ErMnCo4 (F-43m)

This crystal was derived from YMnCo4 (F-43m) by replacing Y by Er.

How was it computed?
PBEsol: plane-wave DFT (our DFT code), gave the structure
HSE06: hybrid DFT (our DFT code), relaxed for itself
SevenNet-0: machine-learned potential, relaxed for itself

Computing times, on virtual CPUs of a shared Intel Xeon server
Method | k-points | One run
PBEsol (our DFT code) | 9×9×9 | 2.8 min on 1 CPU
r2SCAN (our DFT code) | 9×9×9 | 3.3 min on 1 CPU
OFR2 (VASP) | 9×9×9 | not given
HSE06 (our DFT code) | 7×7×7 | 2.7 min on 12 CPUs
SevenNet-0 | n/a | under 1 s on 1 CPU
PBEsol+DMFT (w2dynamics) | 16×16×16 | not given
One run is the wall time to compute the 6-atom cell from scratch, at fixed geometry with those k-points, plus any analysis of its bands, orbitals and charges, which differs between methods. DMFT's k-points and times are for primitive cells, which can have fewer atoms, and one run covers its bands and all the iterations of its loop.

The formation energy's elemental references include antiferromagnetic fcc Mn. PBEsol: Without U the 4f levels lie too near the Fermi level. HSE06: An open 4f shell can settle in one of several states, which need not be the lowest. HSE06 tends to make a metal's bands too wide and its moments too large, so a GGA is often nearer to measurement. Bulk ErMnCo4 was computed with parallel spins. At its relaxed geometry under PBEsol, the lower of two antiparallel starts ends about 40 meV per magnetic atom higher, and no other order was tried.

Where are the atoms?
{"space_group": "F-43m (No. 216)", "abc_angstrom": [6.791, 6.791, 6.791], "angles": [90, 90, 90], "sites": [["Mn", "4c", 0.25, 0.25, 0.25], ["Co", "16e", 0.1242, 0.1242, 0.6242], ["Er", "4a", 0, 0, 0]]}

What is known of its stability?
At 0 K, PBEsol finds no imaginary vibration at the zone centre.

What does the calculation predict?
Property | Method and value
Formation energy (eV/atom) | PBEsol gives −0.052, SevenNet-0 gives −0.094
Spin moment per atom (μB) | PBEsol gives 2.03, HSE06 gives 2.25
Volume per atom (Å³) | PBEsol gives 13.05, HSE06 gives 14.46, SevenNet-0 gives 13.53
Bulk modulus (GPa) | SevenNet-0 gives 116

It has no band gap in PBEsol, and the states at the Fermi level are mainly Co d and Er f. It has none in HSE06 either. Dynamical mean-field theory (PBEsol+DMFT in w2dynamics; U = 7.3 eV and J = 0.88 eV on Co d; U = 6 eV and J = 0.76 eV on Mn d; no 4f states) describes the paramagnet at 600 K. Such results depend on U and J. The paramagnet is a metal whose carriers scatter off the localised d electrons of Mn, so no mass enhancement is given. It has unscreened d moments of up to 3.8 μB.